Computed properties of Li2TlAlSe2S2 (C2)

Li2TlAlSe2S2 was built from Li2InAlSe4 (I-42m) by replacing 50% of the Se by S in an ordered pattern, then replacing In by Tl.

How was it computed?
Our DFT code relaxed the cell in HSE06, with our DFT code's soft PAW datasets, plane waves to 420 eV, Gaussian smearing of 0.02 eV, and energies, forces and stresses corrected to twice the k-points along each axis by r2SCAN's change. A copy was also relaxed with r2SCAN (our DFT code) and the machine-learned potential MACE-MPA-0.

Computing times, on virtual CPUs of a shared Intel Xeon server
Method | k-points | One run
HSE06 (our DFT code) | 3×3×3 | 3.3 min on 1 CPU
r2SCAN (our DFT code) | 7×7×7 | 3.5 min on 2 CPUs
MGGAC (VASP) | 7×7×7 | not given
r2SCAN+rVV10 (our DFT code) | 7×7×7 | 2.3 min on 2 CPUs
r2SCAN0 (our DFT code) | 3×3×3 | 4.5 min on 1 CPU
MACE-MPA-0 | n/a | under 1 s on 1 CPU
One run is the wall time to compute the 8-atom cell from scratch, at fixed geometry with those k-points, plus any analysis of its bands, orbitals and charges, which differs between methods. Semilocal runs correct the energies, forces and stresses of HSE06 (our DFT code) and r2SCAN0 (our DFT code) for a coarse k-mesh, and a single run's time leaves them out.

Spin-orbit coupling is left out of the properties listed below, though the crystal holds Tl. The formation energy's elemental references include the S8 molecule. The HSE06 k-mesh is coarse, which can put its gap about 0.05 eV off.

Where are the atoms?
data_Li2TlAlSe2S2
_symmetry_space_group_name_H-M 'C2'
_symmetry_Int_Tables_number 5
_cell_length_a 12.969
_cell_length_b 5.614
_cell_length_c 5.602
_cell_angle_alpha 90
_cell_angle_beta 115.1
_cell_angle_gamma 90
loop_
_atom_site_label
_atom_site_fract_x
_atom_site_fract_y
_atom_site_fract_z
Li1 0.2502 0.0061 0.7235
Al1 0 0.487 0.5
S1 0.1202 0.2712 0.3896
Se1 0.3705 0.2279 0.1447
Tl1 0 0.0025 0

What does the calculation predict?
Band gap (eV): HSE06 gives 2.09, r2SCAN gives 1.41
Formation energy (eV/atom): HSE06 gives −1.021, r2SCAN gives −1.065, MACE-MPA-0 gives −0.908
Volume per atom (Å³): HSE06 gives 23.08, r2SCAN gives 23.16, MACE-MPA-0 gives 23.77
Bulk modulus (GPa): MACE-MPA-0 gives 35

r2SCAN0 typically makes a semiconductor's gap 0.7 eV too wide. The hybrid r2SCAN0 in our DFT code disagrees on the band gap, giving 3.01 eV.

What is known of its stability?
At 0 K, HSE06 finds no imaginary vibration at the zone centre.